Computed properties of In6P3As2Sb (Pmm2)

This crystal was derived from Ga6P3As2Sb (Pmm2; itself made from GaAs by substitution) by replacing Ga by In.

r2SCAN: meta-GGA DFT (our DFT code), gave the structure
HSE06: hybrid DFT (VASP), at the r2SCAN geometry

Computing times, on virtual CPUs of a shared AMD EPYC server
Method | k-points | One run
r2SCAN (our DFT code) | 6×6×2 | 2.2 min on 1 CPU
r2SCAN+D3(BJ) (our DFT code) | 6×6×2 | 87 s on 1 CPU
HSE06 (VASP) | 4×4×1 | not given
HSEsol (our DFT code) | 4×4×1 | 86 s on 2 CPUs
One run is the wall time to compute the 12-atom cell from scratch, at fixed geometry with those k-points, plus any analysis of its bands, orbitals and charges, which differs between methods. Semilocal runs correct the energies, forces and stresses of HSEsol (our DFT code) for a coarse k-mesh, and a single run's time leaves them out.

Spin-orbit coupling is left out of the properties listed below, though the crystal holds Sb. The formation energy's elemental references include orthorhombic P. For the thermal conductivity, force constants were fitted to randomly displaced supercells, with k-meshes of their own, for the phonons' Boltzmann equation with three-phonon, four-phonon and isotope scattering. The crystal is perfect, ordered and at its 0 K volume, and conduction and scattering by electrons are left out. With r2SCAN or PBEsol, half of about 90 measured crystals came within a fifth and nine in ten within a factor of 2, not counting the softest and most anharmonic, for which no value is given. Where a gap was too narrow for Born charges, long-range dipole forces are left out, which in tests changed a value by up to about 10%. A random alloy can conduct several times less than an ordered one, and tens of times less if its masses differ widely. A learned potential lacks long-range dipole forces, and is typically 10 to 25% from DFT.

The crystal is orthorhombic (Pmm2). Its primitive cell in JSON:
{"lattice_angstrom": [[4.3028, 0.0, 0.0], [0.0, 4.3028, 0.0], [0.0, 0.0, 18.2165]], "species": ["P", "P", "P", "In", "In", "In", "In", "In", "In", "As", "As", "Sb"], "fractional": [[0.5, 0.0, 0.2495], [0.0, 0.5, 0.4065], [0.0, 0.5, 0.7564], [0.0, 0.0, 0.0031], [0.5, 0.5, 0.171], [0.0, 0.0, 0.3279], [0.5, 0.5, 0.4853], [0.0, 0.0, 0.6775], [0.5, 0.5, 0.8352], [0.5, 0.0, 0.9191], [0.0, 0.5, 0.0871], [0.5, 0.0, 0.5814]]}

At 0 K, r2SCAN finds no imaginary vibration at the zone centre.

Property | Method and value
Band gap (eV) | r2SCAN gives 0.26, HSE06 gives 0.56
Formation energy (eV/atom) | r2SCAN gives −0.333
Volume per atom (Å³) | r2SCAN gives 28.10
Mean lattice thermal conductivity at 300 K (W/(m K)) | r2SCAN gives 15.2

The r2SCAN gap is so narrow that the bands may be crossed or inverted. PBEsol in our DFT code disagrees on the formation energy, giving −0.157 eV/atom. Local-orbital LDA in the program SIESTA disagrees on the band gap, giving 0.00 eV.